Tetragonal LaIrPdSb2 from first principles

This crystal was built from LaCoPdSb2 (P4/nmm) by replacing Co by Ir.

Method
We optimised the atoms and lattice with plane-wave r2SCAN in VASP, keeping the symmetry. We then ran the hybrid HSE06 (VASP) on the result. For comparison we relaxed it with PBEsol (GPAW) and the machine-learned potential SevenNet-0.

Computing times, on virtual CPUs of a shared Intel Xeon server
Method | k-points | One run
r2SCAN (VASP) | 7×7×3 | not given
r2SCAN (GPAW) | 7×7×3 | 21 min on 8 CPUs
PBEsol (GPAW) | 7×7×3 | 3 min on 8 CPUs
SCAN (VASP) | 7×7×3 | not given
TASK (VASP) | 7×7×3 | not given
HSE06 (VASP) | 8×8×4 | not given
SevenNet-0 | n/a | under 1 s on 1 CPU
One run is the wall time to compute the 10-atom cell from scratch, at fixed geometry with those k-points, plus any analysis of its bands, orbitals and charges, which differs between methods. HSE06 (VASP) takes its exact exchange from every second k-point along each axis.

HSE06 tends to make a metal's bands too wide and its moments too large, so a GGA is often nearer to measurement. The density of states is a broadened average over interpolated bands, and can be 20% or more from the value at the Fermi level itself.

Structure
{"space_group": "P4/nmm (No. 129, origin choice 1)", "abc_angstrom": [4.633, 4.633, 10.436], "angles": [90, 90, 90], "sites": [["Ir", "2c", 0, 0.5, 0.3833], ["Pd", "2a", 0, 0, 0], ["Sb", "2b", 0, 0, 0.5], ["Sb", "2c", 0, 0.5, 0.1344], ["La", "2c", 0.5, 0, 0.2465]]}

Properties
Property | r2SCAN | HSE06 | PBEsol | SevenNet-0
Formation energy (eV/atom) | −0.935 | n/a | −0.835 | −0.824
Volume per atom (Å³) | 22.41 | n/a | 21.82 | 22.74
Bulk modulus (GPa) | n/a | n/a | n/a | 116
Density of states at E_F (states/eV per atom) | 0.38 | 0.31 | 0.41 | n/a

It has no band gap in r2SCAN. It has none in HSE06 either.

Stability
At 0 K, SevenNet-0 finds no imaginary vibration in a supercell of 40 atoms.